Orthorhombic Ir4Ni2Ge3 from first principles

This crystal was modelled from Pt4Ni2Ge3 (Amm2; itself made from Pt2Ge by substitution) by replacing Pt by Ir.

PBEsol: plane-wave DFT (GPAW), gave the structure
PET-OMat-S: machine-learned potential, relaxed for itself
SCAN: meta-GGA DFT (VASP), at the PBEsol geometry
PBE: plane-wave DFT (VASP), relaxed for itself

Computing times, on virtual CPUs of a shared server
Method | k-points | One run
PBEsol (GPAW) | 10×6×6 | 2.5 min on 6 CPUs
PBE (VASP) | 10×6×6 | not given
SCAN (VASP) | 10×6×6 | not given
PET-OMat-S | n/a | under 1 s on 1 CPU
One run is the wall time to compute the 9-atom cell from scratch, at fixed geometry with those k-points, plus any analysis of its bands, orbitals and charges, which differs between methods.

The cell's proportions changed by 23% as it relaxed. The density of states is a broadened average over interpolated bands, and can be 20% or more from the value at the Fermi level itself. The properties listed below are for a state with no moment on Ni.

Formation energy (eV/atom): PBEsol gives −0.120, PET-OMat-S gives −0.078, PBE gives −0.090
Volume per atom (Å³): PBEsol gives 13.43, PET-OMat-S gives 13.96, PBE gives 13.95
Bulk modulus (GPa): PET-OMat-S gives 214
Density of states at E_F (states/eV per atom): PBEsol gives 0.75, SCAN gives 0.63, PBE gives 0.83

It has no band gap in PBEsol, and the states at the Fermi level are mainly Ir d and Ni d.

At 0 K, PET-OMat-S finds no imaginary vibration in a supercell of 36 atoms.

The crystal is orthorhombic (Amm2). Its primitive cell in extended XYZ format, in Å:
9
Lattice="0 2.8072 0 -3.5487 0 -6.0677 -3.5487 0 6.0677" pbc="T T T"
Ni -2.265 1.404 -3.85
Ni -2.265 1.404 3.85
Ge -3.533 0 2.008
Ge -3.533 0 -2.008
Ge -0.006 1.404 0
Ir -2.599 1.404 0
Ir -5.033 0 0
Ir -4.577 0 -4.171
Ir -4.577 0 4.171